Relaxed structures: Ag4SSe

In Ag4SSe, one Ag atom in 16 was replaced by Co, Cu or Hg. All runs used one cell of 24 atoms, in which the atoms and the lattice relaxed.

Co substituting for Ag in Ag4SSe (P4mm), 1 in 16, spin-polarized, relaxed in r2SCAN:
24
Lattice="0.4344 5.7224 -5.7257 -0.7644 -5.818 -5.8727 -7.5656 6.7996 0.1165" pbc="T T T"
Ag -4.113 3.342 -11.27
S -6.584 5.327 -10.011
Ag -0.581 -2.726 -8.682
Ag -7.648 6.878 -8.467
Ag -4.328 0.452 -8.442
Ag -3.935 3.364 -8.411
Ag -3.735 6.222 -8.364
Se -1.35 1.572 -6.972
Se -5.584 2.129 -6.973
Se -5.043 7.744 -6.738
Ag -0.567 -2.563 -5.82
Ag -8.266 1.177 -5.681
Co -7.43 6.954 -5.644
Ag -4.252 0.506 -5.538
Ag -3.942 3.394 -5.473
Ag -3.435 6.236 -5.454
Ag -7.267 9.779 -5.538
S -6.554 5.44 -4.259
S -2.978 -1.047 -4.166
S -2.427 4.6 -3.964
Ag -0.196 0.255 -2.976
Ag -0.453 -2.675 -2.882
Ag -4.065 3.427 -2.589
Se -1.396 1.759 -1.284

Co substituting for Ag in Ag4SSe (P4mm), 1 in 16, spin-polarized, relaxed in PBEsol:
24
Lattice="0.5563 5.5769 -5.5974 -0.7526 -5.7283 -5.7821 -7.1635 6.5459 0.2249" pbc="T T T"
Ag -3.712 3.142 -11.053
S -6.065 5.067 -9.735
Ag -0.709 -2.571 -8.643
Ag -4.123 0.349 -8.254
Ag -3.562 3.21 -8.221
Ag -7.017 6.618 -8.175
Ag -3.332 6.036 -8.131
Se -5.344 2.088 -6.877
Se -1.202 1.47 -6.804
Se -4.645 7.269 -6.324
Ag -0.474 -2.519 -5.788
Ag -0.778 -5.544 -5.688
Ag -4.144 0.431 -5.392
Co -6.839 6.653 -5.427
Ag -6.652 9.399 -5.368
Ag -3.74 3.264 -5.311
Ag -2.617 5.948 -5.279
S -2.748 -1.056 -4.101
S -6.079 5.15 -4.037
S -2.338 4.223 -3.606
Ag -0.104 0.297 -2.945
Ag -0.468 -2.619 -2.848
Ag -4.43 3.376 -2.495
Se -1.398 1.746 -1.274

Co substituting for Ag in Ag4SSe (P4mm), 1 in 16, spin-polarized, relaxed in HSE06:
24
Lattice="0.3042 5.8905 -5.8753 -0.7802 -5.9382 -5.9939 -7.9754 7.0881 0.0051" pbc="T T T"
Ag -4.436 3.466 -11.553
S -7.198 5.682 -10.398
Ag -0.648 -2.724 -8.912
Ag -8.157 7.237 -8.81
Ag -4.571 0.518 -8.62
Ag -4.274 3.504 -8.621
Ag -4.047 6.431 -8.56
Se -1.367 1.709 -7.221
Se -5.77 2.179 -7.114
Se -5.279 8.046 -7
Ag -0.605 -2.585 -5.986
Ag -8.677 1.39 -5.954
Co -8.008 7.314 -5.92
Ag -7.769 10.197 -5.822
Ag -4.569 0.523 -5.63
Ag -4.181 3.489 -5.622
Ag -3.982 6.423 -5.561
S -7.109 5.798 -4.536
S -3.298 -1.025 -4.261
S -2.774 4.854 -4.164
Ag -0.224 0.31 -3.064
Ag -0.42 -2.686 -2.99
Ag -4.125 3.522 -2.67
Se -1.332 1.83 -1.356

Cu substituting for Ag in Ag4SSe (P4mm), 1 in 16, relaxed in r2SCAN:
24
Lattice="0.6979 5.6778 -5.7158 -0.7625 -5.8036 -5.8581 -7.5715 6.5917 0.3087" pbc="T T T"
Ag -3.801 3.28 -11.256
Ag -7.579 6.557 -11.086
S -6.394 4.972 -9.67
Ag -0.47 -2.808 -8.587
Ag 0.273 2.934 -8.519
Ag -4.146 0.444 -8.4
Ag -3.962 3.349 -8.379
Ag -3.42 6.18 -8.329
Ag -7.424 6.571 -8.134
Se -1.199 1.51 -6.917
Se -5.467 2.006 -6.853
Se -4.746 7.856 -6.889
Ag -0.474 -2.714 -5.704
Ag -4.014 0.441 -5.491
Ag -3.766 3.342 -5.475
Ag -3.504 6.212 -5.422
Cu -7.562 6.623 -5.301
Ag -7.051 9.414 -5.265
S -2.985 -1.187 -4.012
S -2.256 4.658 -4.044
S -6.527 5.194 -4.019
Ag -0.099 0.139 -2.824
Ag -3.75 3.399 -2.602
Se -1.326 1.692 -1.227

Cu substituting for Ag in Ag4SSe (P4mm), 1 in 16, relaxed in PBEsol:
24
Lattice="0.6349 5.5981 -5.6287 -0.7508 -5.7142 -5.7679 -7.3885 6.5211 0.2646" pbc="T T T"
Ag -3.761 3.236 -11.09
Ag -7.433 6.514 -10.977
S -6.252 4.947 -9.578
Ag -0.492 -2.745 -8.471
Ag -4.074 0.442 -8.274
Ag -3.905 3.306 -8.257
Ag -3.386 6.094 -8.205
Ag -7.285 6.53 -8.068
Se -1.254 1.516 -6.829
Se -5.405 1.981 -6.75
Se -4.731 7.729 -6.769
Ag -0.47 -2.659 -5.632
Ag -3.925 0.442 -5.417
Ag -3.699 3.293 -5.396
Ag -3.439 6.12 -5.342
Cu -7.388 6.577 -5.281
Ag -6.918 9.326 -5.246
S -2.884 -1.162 -3.964
S -2.199 4.583 -3.981
S -6.347 5.152 -4.006
Ag -0.419 -2.686 -2.775
Ag -0.101 0.153 -2.794
Ag -3.69 3.346 -2.562
Se -1.344 1.681 -1.218

Cu substituting for Ag in Ag4SSe (P4mm), 1 in 16, relaxed in HSE06:
24
Lattice="0.7499 5.8171 -5.8605 -0.7788 -5.9275 -5.9832 -7.9315 6.7428 0.3308" pbc="T T T"
Ag -3.96 3.38 -11.499
Ag -7.943 6.731 -11.33
S -6.825 5.128 -9.888
Ag -0.392 -2.888 -8.762
Ag -4.337 0.453 -8.588
Ag -3.996 3.414 -8.558
Ag -3.573 6.325 -8.526
Ag -7.551 9.731 -8.374
Ag -7.782 6.723 -8.326
Se -1.062 1.572 -7.115
Se -5.534 2.104 -7.06
Se -4.777 8.015 -7.036
Ag -0.499 -2.771 -5.812
Ag -4.296 0.472 -5.604
Ag -3.945 3.435 -5.578
Ag -3.603 6.36 -5.549
Cu -7.923 6.783 -5.406
Ag -7.396 9.659 -5.363
S -3.266 -1.144 -4.137
S -2.508 4.765 -4.111
S -6.987 5.312 -4.071
Ag -0.118 0.13 -2.884
Ag -3.906 3.459 -2.636
Se -1.228 1.744 -1.286

Hg substituting for Ag in Ag4SSe (P4mm), 1 in 16, spin-polarized, relaxed in r2SCAN:
24
Lattice="0.6051 5.9139 -5.9376 -0.7474 -5.689 -5.7425 -7.6396 6.7408 0.0542" pbc="T T T"
Ag -7.745 7.036 -11.429
S -6.665 5.417 -9.966
Ag -0.304 0.239 -8.6
Ag -4.259 0.778 -8.59
Ag -3.684 3.657 -8.61
Ag -8.016 4.071 -8.457
Ag -7.375 9.853 -8.53
Se -1.591 2.043 -7.284
Se -5.529 2.446 -7.17
Se -4.829 8.092 -7.117
Ag -4.317 0.754 -5.652
Ag 0.078 3.15 -5.662
Ag -3.88 3.661 -5.681
Ag -3.352 6.503 -5.735
Ag -4.545 -2.149 -5.578
Hg -7.61 6.927 -5.601
Ag -7.869 3.995 -5.499
S -3.021 -0.818 -4.263
S -2.34 4.839 -4.218
S -6.303 5.043 -3.904
Ag -3.992 3.608 -2.783
Ag -4.176 0.659 -2.744
Ag -7.5 6.808 -2.66
Se -1.218 1.721 -1.275

Hg substituting for Ag in Ag4SSe (P4mm), 1 in 16, spin-polarized, relaxed in PBEsol:
24
Lattice="0.5708 5.796 -5.8164 -0.7385 -5.6212 -5.674 -7.3551 6.6286 0.0599" pbc="T T T"
Ag -7.471 6.878 -11.243
S -6.365 5.286 -9.81
Ag -0.261 0.196 -8.454
Ag -4.118 0.724 -8.451
Ag -3.561 3.553 -8.458
Ag -7.096 9.66 -8.379
Ag -7.75 3.973 -8.329
Se -1.566 1.944 -7.124
Se -5.407 2.373 -7.049
Se -4.735 7.933 -6.975
Ag -4.194 0.706 -5.555
Ag 0.116 3.064 -5.559
Ag -3.744 3.567 -5.581
Ag -3.219 6.373 -5.626
Ag -4.391 -2.15 -5.506
Hg -7.378 6.792 -5.5
Ag -7.633 3.92 -5.432
S -2.874 -0.832 -4.203
S -2.208 4.731 -4.131
S -6.071 5.014 -3.909
Ag -4.025 0.632 -2.697
Ag -3.857 3.535 -2.732
Ag -7.267 6.706 -2.62
Se -1.266 1.69 -1.242

Hg substituting for Ag in Ag4SSe (P4mm), 1 in 16, spin-polarized, relaxed in HSE06:
24
Lattice="0.7001 6.0282 -6.0633 -0.7673 -5.8401 -5.8949 -7.904 6.8516 0.1312" pbc="T T T"
Ag -0.067 0.267 -11.758
S -6.997 5.485 -10.135
Ag -0.256 0.235 -8.818
Ag 0.272 3.191 -8.809
Ag -3.795 3.676 -8.76
Ag -4.339 0.734 -8.739
Ag -8.256 4.106 -8.605
Se -1.454 2.022 -7.426
Se -5.521 2.408 -7.279
Se -4.781 8.248 -7.27
Ag 0.135 3.216 -5.809
Ag -3.953 3.673 -5.772
Ag -3.502 6.6 -5.804
Ag -4.69 -2.259 -5.678
Ag -4.392 0.703 -5.737
Hg -7.686 7.046 -5.701
Ag -8.114 4.019 -5.578
S -3.259 -0.912 -4.284
S -2.535 4.937 -4.283
S -6.671 5.133 -3.938
Ag -4.31 0.631 -2.761
Ag -4.089 3.662 -2.817
Ag -7.732 6.925 -2.645
Se -1.09 1.763 -1.326
